Relaxed structures from a DFT study of Co on Al's site in Al2O3 (R-3c); neutral

They can include metastable forms, forms that only their symmetry keeps from distorting, and reference structures, such as a clean host or a free molecule. Many lattices were held, and may come from another functional.

A supercell with the defect (31 Al, 1 Co and 48 O atoms), relaxed in r2SCAN:
80
Lattice="-4.7539 -8.2341 0 -9.5079 0 0 -4.7539 -2.7447 -8.6536" pbc="T T T"
Al -14.262 -8.234 -8.416
Al -9.511 -8.237 -8.408
Al -11.886 -4.112 -8.408
Al -7.127 -4.118 -8.408
O -13.345 -9.606 -7.575
O -8.572 -9.583 -7.569
O -15.908 -8.34 -7.576
O -11.157 -8.344 -7.572
O -13.532 -6.752 -7.576
O -8.779 -6.748 -7.572
O -10.963 -5.491 -7.572
O -6.21 -5.489 -7.572
O -13.521 -4.252 -7.568
O -8.781 -4.227 -7.571
O -11.157 -2.631 -7.572
O -6.43 -2.631 -7.569
Al -11.885 -6.865 -6.731
Al -7.128 -6.86 -6.731
Al -9.51 -2.743 -6.731
Co -4.753 -2.745 -6.646
Al -16.649 -9.604 -6.264
Al -11.882 -9.616 -6.264
Al -14.255 -5.482 -6.264
Al -9.508 -5.489 -6.253
O -14.996 -9.718 -5.411
O -10.246 -9.713 -5.391
O -12.611 -8.129 -5.411
O -7.856 -8.121 -5.407
O -15.179 -6.857 -5.411
O -10.426 -6.862 -5.408
O -12.612 -5.606 -5.407
O -7.859 -5.6 -5.408
O -10.238 -4.009 -5.409
O -5.481 -4.017 -5.391
O -12.797 -2.738 -5.39
O -8.056 -2.743 -5.407
Al -14.262 -8.234 -4.57
Al -9.496 -8.221 -4.562
Al -11.88 -4.134 -4.561
Al -7.148 -4.113 -4.562
Al -11.886 -6.869 -4.089
Al -7.124 -6.859 -4.089
Al -9.513 -2.74 -4.089
Al -4.754 -2.744 -4.071
O -10.961 -8.239 -3.249
O -6.21 -8.232 -3.245
O -13.532 -6.974 -3.244
O -8.776 -6.97 -3.245
O -11.157 -5.381 -3.246
O -6.401 -5.372 -3.25
O -8.591 -4.115 -3.246
O -3.833 -4.119 -3.242
O -11.161 -2.856 -3.249
O -6.404 -2.855 -3.241
O -8.782 -1.26 -3.245
O -4.024 -1.259 -3.242
Al -9.508 -5.489 -2.404
Al -4.753 -5.492 -2.4
Al -7.134 -1.372 -2.4
Al -2.375 -1.37 -2.4
Al -14.262 -8.234 -1.919
Al -9.507 -8.235 -1.92
Al -11.887 -4.117 -1.92
Al -7.13 -4.116 -1.92
O -12.612 -8.348 -1.082
O -7.859 -8.346 -1.082
O -10.237 -6.752 -1.085
O -5.482 -6.75 -1.083
O -12.805 -5.49 -1.082
O -8.051 -5.49 -1.085
O -10.235 -4.229 -1.085
O -5.481 -4.23 -1.081
O -7.86 -2.634 -1.083
O -3.105 -2.634 -1.081
O -10.43 -1.372 -1.082
O -5.675 -1.373 -1.081
Al -11.886 -6.865 -0.244
Al -7.127 -6.861 -0.244
Al -9.51 -2.742 -0.244
Al -4.754 -2.745 -0.238

A supercell with the defect (63 Al, 1 Co and 96 O atoms), relaxed in r2SCAN:
160
Lattice="9.5079 -5.4894 -4.3268 0 10.9788 -4.3268 9.5079 5.4894 4.3268" pbc="T T T"
Co 9.508 5.489 -6.646
Al 9.514 2.752 -6.263
Al 7.134 6.853 -6.263
Al 11.876 6.863 -6.263
O 8.779 -1.483 -5.408
O 8.589 1.376 -5.411
O 6.401 2.635 -5.408
O 11.157 2.631 -5.406
O 8.781 4.217 -5.39
O 6.208 5.49 -5.406
O 10.973 5.496 -5.39
O 4.025 6.751 -5.408
O 8.77 6.755 -5.39
O 13.529 6.75 -5.411
O 6.405 8.341 -5.411
O 11.159 8.347 -5.406
Al 9.507 0.001 -4.569
Al 7.114 4.12 -4.561
Al 11.891 4.101 -4.561
Al 4.755 8.234 -4.569
Al 9.519 8.247 -4.561
Al 14.261 8.233 -4.569
Al 9.504 -2.748 -4.082
Al 7.132 1.373 -4.089
Al 11.884 1.368 -4.087
Al 4.75 5.492 -4.087
Al 9.508 5.489 -4.071
Al 14.261 5.49 -4.089
Al 2.376 9.611 -4.082
Al 7.131 9.605 -4.089
Al 11.889 9.608 -4.087
Al 16.643 9.604 -4.082
O 10.444 -4.094 -3.242
O 7.858 -2.855 -3.244
O 5.482 -1.261 -3.246
O 10.235 -1.258 -3.246
O 8.051 0.001 -3.246
O 12.806 0 -3.245
O 5.483 1.262 -3.246
O 10.236 1.262 -3.245
O 3.106 2.856 -3.245
O 7.86 2.86 -3.249
O 12.613 2.853 -3.244
O 5.672 4.119 -3.244
O 10.429 4.115 -3.241
O 15.181 4.117 -3.246
O 3.105 5.378 -3.245
O 7.857 5.379 -3.241
O 12.609 5.377 -3.249
O 5.483 6.973 -3.245
O 10.237 6.974 -3.241
O 14.99 6.972 -3.246
O 3.3 8.233 -3.245
O 8.054 8.231 -3.249
O 12.805 8.233 -3.245
O 17.559 8.233 -3.244
O 0.741 9.471 -3.242
O 5.483 9.496 -3.246
O 10.239 9.496 -3.244
O 14.988 9.493 -3.245
O 3.106 11.09 -3.244
O 7.859 11.089 -3.246
O 12.613 11.09 -3.245
O 17.339 11.091 -3.242
Al 7.131 -1.374 -2.404
Al 11.884 -1.372 -2.404
Al 4.753 2.744 -2.403
Al 9.507 2.743 -2.401
Al 14.263 2.745 -2.403
Al 2.378 6.862 -2.404
Al 7.13 6.863 -2.401
Al 11.887 6.862 -2.401
Al 16.64 6.862 -2.404
Al 4.753 10.98 -2.404
Al 9.508 10.98 -2.403
Al 14.262 10.978 -2.404
Al 4.754 -0.001 -1.924
Al 9.508 0.001 -1.925
Al 14.262 0 -1.923
Al 2.377 4.117 -1.923
Al 7.131 4.118 -1.919
Al 11.884 4.117 -1.919
Al 16.639 4.118 -1.924
Al 4.754 8.233 -1.925
Al 9.509 8.233 -1.919
Al 14.261 8.234 -1.925
Al 7.13 12.351 -1.924
Al 11.885 12.351 -1.923
O 3.834 -1.372 -1.082
O 8.589 -1.371 -1.081
O 13.342 -1.372 -1.081
O 1.649 -0.113 -1.08
O 6.403 -0.112 -1.082
O 11.157 -0.11 -1.081
O 15.91 -0.111 -1.083
O 4.026 1.483 -1.082
O 8.779 1.484 -1.083
O 13.533 1.484 -1.082
O 1.457 2.745 -1.083
O 6.211 2.744 -1.083
O 10.964 2.744 -1.08
O 15.718 2.746 -1.082
O 4.027 4.006 -1.082
O 8.78 4.006 -1.08
O 13.533 4.007 -1.083
O 1.649 5.6 -1.081
O 6.403 5.601 -1.08
O 11.156 5.6 -1.08
O 15.911 5.601 -1.083
O 3.834 6.861 -1.081
O 8.588 6.862 -1.08
O 13.341 6.861 -1.083
O 6.403 8.123 -1.083
O 11.157 8.123 -1.08
O 4.026 9.715 -1.081
O 8.779 9.717 -1.083
O 13.533 9.717 -1.082
O 6.209 10.979 -1.083
O 10.964 10.978 -1.082
O 8.779 12.24 -1.082
O 6.402 13.834 -1.082
O 11.157 13.834 -1.083
Al 2.376 1.37 -0.244
Al 7.131 1.371 -0.24
Al 11.885 1.373 -0.239
Al 16.642 1.373 -0.244
Al 4.754 5.489 -0.239
Al 9.508 5.489 -0.234
Al 14.263 5.49 -0.24
Al 7.13 9.607 -0.24
Al 11.885 9.606 -0.239
Al 9.506 13.726 -0.244
Al 4.754 2.745 0.24
Al 9.508 2.745 0.242
Al 14.261 2.745 0.24
Al 7.131 6.862 0.242
Al 11.885 6.861 0.242
Al 9.508 10.978 0.24
O 5.675 1.372 1.081
O 10.428 1.372 1.082
O 15.179 1.372 1.079
O 3.107 2.637 1.079
O 7.859 2.633 1.082
O 12.613 2.634 1.082
O 5.483 4.228 1.081
O 10.236 4.228 1.084
O 8.052 5.49 1.084
O 12.806 5.489 1.082
O 5.482 6.751 1.082
O 10.237 6.75 1.084
O 7.859 8.345 1.082
O 10.428 9.606 1.081
O 7.859 10.868 1.081
O 10.239 12.459 1.079
Al 7.131 4.117 1.926
Al 11.885 4.117 1.926
Al 9.508 8.234 1.926
Al 9.508 5.489 2.412
O 8.586 4.117 3.246
O 8.781 6.974 3.246

A supercell with the defect (31 Al, 1 Co and 48 O atoms), relaxed in HSE06:
80
Lattice="-4.7509 -8.2288 0 -9.5018 0 0 -4.7509 -2.7429 -8.6486" pbc="T T T"
Al -14.253 -8.229 -8.409
Al -9.504 -8.234 -8.4
Al -11.881 -4.11 -8.4
Al -7.121 -4.113 -8.4
O -13.335 -9.6 -7.57
O -8.572 -9.586 -7.562
O -15.899 -8.336 -7.571
O -11.15 -8.339 -7.567
O -13.524 -6.747 -7.571
O -8.774 -6.744 -7.566
O -10.957 -5.487 -7.567
O -6.206 -5.486 -7.567
O -13.517 -4.241 -7.561
O -8.775 -4.224 -7.566
O -11.15 -2.63 -7.567
O -6.416 -2.629 -7.562
Al -11.877 -6.86 -6.728
Al -7.124 -6.856 -6.728
Al -9.504 -2.742 -6.728
Co -4.75 -2.743 -6.637
Al -16.638 -9.598 -6.259
Al -11.875 -9.609 -6.259
Al -14.246 -5.479 -6.259
Al -9.502 -5.486 -6.248
O -14.986 -9.712 -5.407
O -10.234 -9.712 -5.394
O -12.603 -8.124 -5.408
O -7.851 -8.116 -5.404
O -15.169 -6.852 -5.407
O -10.42 -6.858 -5.404
O -12.604 -5.603 -5.403
O -7.854 -5.596 -5.404
O -10.232 -4.006 -5.405
O -5.476 -4.008 -5.395
O -12.795 -2.739 -5.394
O -8.05 -2.741 -5.403
Al -14.253 -8.229 -4.568
Al -9.491 -8.218 -4.56
Al -11.874 -4.13 -4.56
Al -7.141 -4.11 -4.56
Al -11.878 -6.864 -4.085
Al -7.12 -6.854 -4.085
Al -9.507 -2.739 -4.085
Al -4.751 -2.743 -4.063
O -10.954 -8.234 -3.248
O -6.206 -8.227 -3.243
O -13.523 -6.969 -3.242
O -8.77 -6.966 -3.243
O -11.151 -5.377 -3.243
O -6.397 -5.368 -3.248
O -8.585 -4.112 -3.243
O -3.831 -4.117 -3.24
O -11.155 -2.854 -3.247
O -6.4 -2.853 -3.239
O -8.777 -1.259 -3.243
O -4.021 -1.258 -3.24
Al -9.502 -5.486 -2.403
Al -4.75 -5.489 -2.398
Al -7.129 -1.371 -2.399
Al -2.373 -1.37 -2.398
Al -14.253 -8.229 -1.917
Al -9.501 -8.23 -1.917
Al -11.879 -4.115 -1.917
Al -7.126 -4.113 -1.917
O -12.604 -8.343 -1.082
O -7.853 -8.34 -1.08
O -10.231 -6.747 -1.084
O -5.478 -6.746 -1.082
O -12.797 -5.487 -1.08
O -8.046 -5.487 -1.083
O -10.229 -4.226 -1.083
O -5.478 -4.227 -1.08
O -7.856 -2.632 -1.08
O -3.103 -2.632 -1.08
O -10.424 -1.372 -1.082
O -5.671 -1.372 -1.08
Al -11.88 -6.861 -0.243
Al -7.122 -6.858 -0.243
Al -9.504 -2.74 -0.243
Al -4.751 -2.743 -0.239

A supercell with the defect (31 Al, 1 Co and 48 O atoms), relaxed in PBEsol:
80
Lattice="-4.7727 -8.2666 0 -9.5455 0 0 -4.7727 -2.7555 -8.6721" pbc="T T T"
Al -14.318 -8.267 -8.431
Al -9.549 -8.272 -8.42
Al -11.935 -4.127 -8.42
Al -7.152 -4.133 -8.42
O -13.393 -9.645 -7.592
O -8.61 -9.63 -7.579
O -15.975 -8.376 -7.593
O -11.202 -8.378 -7.588
O -13.587 -6.774 -7.593
O -8.815 -6.773 -7.587
O -11.006 -5.512 -7.588
O -6.233 -5.512 -7.588
O -13.579 -4.262 -7.578
O -8.816 -4.245 -7.586
O -11.202 -2.64 -7.588
O -6.446 -2.64 -7.579
Al -11.932 -6.892 -6.748
Al -7.156 -6.888 -6.748
Al -9.548 -2.754 -6.748
Co -4.772 -2.756 -6.652
Al -11.924 -9.656 -6.275
Al -16.719 -9.645 -6.275
Al -14.312 -5.499 -6.275
Al -9.546 -5.511 -6.263
O -15.056 -9.759 -5.424
O -10.281 -9.756 -5.405
O -12.66 -8.161 -5.423
O -7.885 -8.152 -5.418
O -15.24 -6.882 -5.423
O -10.469 -6.89 -5.418
O -12.662 -5.632 -5.418
O -7.889 -5.624 -5.419
O -10.278 -4.023 -5.42
O -5.501 -4.026 -5.405
O -12.854 -2.751 -5.404
O -8.09 -2.753 -5.418
Al -14.318 -8.267 -4.584
Al -9.531 -8.254 -4.575
Al -11.928 -4.153 -4.574
Al -7.178 -4.127 -4.574
Al -11.933 -6.897 -4.095
Al -7.152 -6.885 -4.095
Al -9.552 -2.75 -4.095
Al -4.773 -2.755 -4.078
O -11.001 -8.273 -3.258
O -6.232 -8.264 -3.252
O -13.586 -7.003 -3.251
O -8.81 -6.999 -3.251
O -11.203 -5.401 -3.251
O -6.426 -5.389 -3.258
O -8.623 -4.13 -3.252
O -11.209 -2.868 -3.258
O -8.818 -1.263 -3.252
O -3.847 -4.136 -3.249
O -6.431 -2.867 -3.248
O -4.04 -1.262 -3.248
Al -9.545 -5.511 -2.412
Al -4.772 -5.514 -2.407
Al -7.162 -1.377 -2.407
Al -2.384 -1.376 -2.407
Al -14.318 -8.267 -1.92
Al -9.544 -8.268 -1.92
Al -11.935 -4.134 -1.92
Al -7.158 -4.131 -1.92
O -12.661 -8.383 -1.085
O -7.887 -8.38 -1.082
O -10.277 -6.777 -1.088
O -5.503 -6.775 -1.086
O -12.858 -5.513 -1.081
O -8.084 -5.512 -1.087
O -10.275 -4.247 -1.087
O -5.502 -4.249 -1.083
O -7.892 -2.642 -1.082
O -3.117 -2.643 -1.083
O -10.473 -1.378 -1.085
O -5.699 -1.378 -1.082
Al -11.933 -6.894 -0.246
Al -7.154 -6.888 -0.246
Al -9.55 -2.752 -0.246
Al -4.773 -2.756 -0.242
